Monoclinic C6BrI2N3O6 from first principles

C6BrI2N3O6 was built from C6HBr2N3O6 (C2) by replacing Br by I, then replacing H by Br.

Our DFT code relaxed the cell in rVV10, with our DFT code's soft PAW datasets, plane waves to 420 eV, Gaussian smearing of 0.02 eV. That geometry also served for the hybrid HSE06+D3(BJ) (our DFT code).

Computing times, on virtual CPUs of a shared AMD EPYC server
Method | k-points | One run
rVV10 (our DFT code) | 3×3×3 | 57 s on 1 CPU
r2SCAN+D3(BJ) (GPAW) | 3×3×3 | not given
HSE06+D3(BJ) (our DFT code) | 3×3×3 | 2.2 min on 2 CPUs
HISS+SOC (our DFT code) | 2×2×2 | 4.7 min on 2 CPUs
One run is the wall time to compute the 18-atom cell from scratch, at fixed geometry with those k-points, plus any analysis of its bands, orbitals and charges, which differs between methods. Semilocal runs correct the energies, forces and stresses of HSE06+D3(BJ) (our DFT code) for a coarse k-mesh, and a single run's time leaves them out.

An atom moved by 1.9 Å as the cell relaxed, so its bonds may not be those that it was built with. The cell's proportions changed by 37% as it relaxed. Spin-orbit coupling is left out of the properties listed below, though the crystal holds I. The formation energy's elemental references include the Br2 molecule, diamond-cubic C and the I2 molecule. The HSE06+D3(BJ) k-mesh is coarse, which can put its gap about 0.05 eV off.

The crystal is monoclinic (C2). Its primitive cell in fractional coordinates:
a, b, c = 7.743, 7.743, 5.58 Å; α, β, γ = 94.49°, 94.49°, 77.15°
Br 0.4474 0.5526 0.5
C 0.9348 0.0652 0.5
C 0.936 0.208 0.3586
C 0.792 0.064 0.6414
C 0.7918 0.3528 0.3706
C 0.6472 0.2082 0.6294
C 0.6437 0.3563 0.5
N 0.7951 0.514 0.2436
N 0.486 0.2049 0.7564
N 0.0883 0.9117 0.5
O 0.7207 0.5283 0.0387
O 0.4717 0.2793 0.9613
O 0.8706 0.6239 0.3538
O 0.3761 0.1294 0.6462
O 0.1461 0.8509 0.3027
O 0.1491 0.8539 0.6973
I 0.1443 0.2228 0.1406
I 0.7772 0.8557 0.8594

Band gap (eV): rVV10 gives 1.74, HSE06+D3(BJ) gives 3.07
Formation energy (eV/atom): rVV10 gives −0.035
Volume per atom (Å³): rVV10 gives 18.03
Harmonic-mean electron mass (m_e): HSE06+D3(BJ) gives 3.206

In rVV10 the gap is direct; the valence edge is mainly I p and C p; the conduction edge is mainly O p and N p. The machine-learned potential SevenNet-0+D3(BJ) has no result, as it relaxes the crystal to another structure.

At 0 K, rVV10 finds almost no stiffness against one strain.